SrPbNi4O6 (Cmmm)

This crystal was derived from SrPbMn4O6 (Cmmm; itself made from SrCu2O3 by substitution) by replacing Mn by Ni.

How was it computed?
PBE: plane-wave DFT (VASP), gave the structure

Computing times, on virtual CPUs of a shared server
Method | k-points | One run
PBE (VASP) | 8×8×4 | 2.9 min on 12 CPUs
One run is the wall time to compute the 12-atom cell from scratch, at fixed geometry with those k-points, plus any analysis of its bands, orbitals and charges, which differs between methods.

The density of states is a broadened average over interpolated bands, and can be 20% or more from the value at the Fermi level itself. PBE often misses the gap of magnetic compounds like this one. The spins were started parallel, and another order may lie lower.

Where are the atoms?
The crystal is orthorhombic (Cmmm). Its primitive cell in extended XYZ format, in Å:
12
Lattice="1.8846 -5.7627 0 1.8846 5.7627 0 0 0 7.6254" pbc="T T T"
O 1.885 3.726 1.957
O 1.885 -3.726 1.957
O 1.885 0 1.685
O 1.885 3.726 5.669
O 1.885 -3.726 5.669
O 1.885 0 5.941
Ni 1.885 -1.837 2.01
Ni 1.885 1.837 2.01
Ni 1.885 -1.837 5.615
Ni 1.885 1.837 5.615
Sr 0 0 0
Pb 0 0 3.813

What does the calculation predict?
Method | Formation energy (eV/atom) | Spin moment per atom (μB) | Volume per atom (Å³) | Density of states within 0.4 eV of E_F (states/eV per atom)
PBE | −1.105 | 0.15 | 13.80 | 0.57

It has no band gap in PBE, and the states at the Fermi level are mainly Ni d and O p. The machine-learned potential SevenNet-l3i5 has no result, as it relaxes the parent to another structure.